Crystal record: RhNiZn2 (P4/mmm)

The starting structure is a calculated one from the Open Quantum Materials Database.

The geometry is from r2SCAN (500 eV cutoff) under symmetry constraints. Values from the hybrid HSE06 follow a separate relaxation.

Computing times, on virtual CPUs of a shared AMD EPYC server
Method | k-points | One run
r2SCAN | 9×9×12 | 38 s on 1 CPU
r2SCAN+rVV10 | 9×9×12 | 21 s on 1 CPU
HSE03 | 7×7×10 | 48 s on 2 CPUs
HSE06 | 7×7×10 | 46 s on 2 CPUs
One run is the wall time to compute the 4-atom cell from scratch, at fixed geometry with those k-points, plus any analysis of its bands, orbitals and charges, which differs between methods.

The properties listed below are for a state with no moment on Ni. The plasma energy is the unscreened one, from the bands' slopes on the Fermi surface, which was sampled on a fine grid of its own, and not on the k-mesh. It is not the plasmon's energy, which is shifted by transitions between bands. Among metals that have been measured, Drude fits to optical data mostly come within 10% of such values for simple and noble metals. They are up to about 40% lower for transition metals and their compounds, and lower still for strongly correlated ones. The mean over directions is a root mean square. The resistivity is only the part that phonons cause in a perfect, ordered crystal, by the Boltzmann equation with harmonic phonons and no thermal expansion. In tests, half of 74 compounds measured 1.1 to 2 times r2SCAN's value, or 1.2 to 2.1 times PBEsol's, in part from their defects. A quarter measured more, carbides often several times as much, and a few about a third less than was computed. The mean over directions is the inverse of the mean conductivity, and is near a polycrystal's value. HSE06 tends to make a metal's bands too wide and its moments too large, so a GGA is often nearer to measurement.

Tetragonal, P4/mmm (No. 123), with a = 4.078 Å, c = 3.010 Å
Ni 1a (0, 0, 0)
Zn 2e (0, 1/2, 1/2)
Rh 1c (1/2, 1/2, 0)

Formation energy (eV/atom): r2SCAN gives −0.366, HSE06 gives −0.437
Volume per atom (Å³): r2SCAN gives 12.51, HSE06 gives 12.68
Resistivity from phonons at 300 K (mean over directions), in μΩ cm: r2SCAN gives 4.30
Drude plasma energy (mean over directions), in eV: r2SCAN gives 5.32

It has no band gap in r2SCAN, and the states at the Fermi level are mainly Ni d and Rh d. It has none in HSE03 or HSE06 either.

At 0 K, r2SCAN finds no imaginary vibration in a supercell of 144 atoms.